Relaxed structures: Co2C

Films of Co2C with (001) faces were cut to different thicknesses. Each has the bulk's composition, and bare surfaces. The in-plane lattice was held at the bulk's, and all atoms relaxed.

Co2C (Pnnm), relaxed in LDA (GPAW):
{"group": "Pnnm", "cell": {"a": 4.266, "b": 4.289, "c": 2.828}, "sites": [["C", "2a", 0, 0, 0], ["Co", "4g", 0.1448, 0.7543, 0.5]]}

The (001) surface of Co2C (Pnnm), 4.2 Å film, relaxed in LDA (GPAW):
9
Lattice="4.2662 0 0 0 4.2893 0 0 0 15.8281" pbc="T T F"
C 0 0 6.49
Co 1.508 0.947 6.63
Co 2.758 3.342 6.63
Co 3.677 1.079 7.914
C 2.133 2.145 7.914
Co 0.59 3.21 7.914
Co 1.508 0.947 9.198
Co 2.758 3.342 9.198
C 0 0 9.338

The (001) surface of Co2C (Pnnm), 5.7 Å film, relaxed in LDA (GPAW):
12
Lattice="4.2662 0 0 0 4.2893 0 0 0 17.2421" pbc="T T F"
C 0 0 6.504
Co 1.511 0.966 6.619
Co 2.755 3.323 6.619
Co 3.667 1.06 7.893
C 2.133 2.145 7.891
Co 0.599 3.229 7.893
Co 1.534 1.085 9.349
Co 2.732 3.205 9.349
C 0 0 9.351
Co 3.644 1.179 10.623
Co 0.622 3.111 10.623
C 2.133 2.145 10.738

The (001) surface of Co2C (Pnnm), 7.1 Å film, relaxed in LDA (GPAW):
15
Lattice="4.2662 0 0 0 4.2893 0 0 0 18.6561" pbc="T T F"
C 0 0 6.49
Co 1.505 0.955 6.636
Co 2.761 3.334 6.636
Co 3.667 1.062 7.893
C 2.133 2.145 7.901
Co 0.599 3.228 7.893
C 0 0 9.328
Co 1.526 1.087 9.328
Co 2.74 3.203 9.328
Co 3.667 1.062 10.763
C 2.133 2.145 10.755
Co 0.599 3.228 10.763
Co 1.505 0.955 12.02
Co 2.761 3.334 12.02
C 0 0 12.166
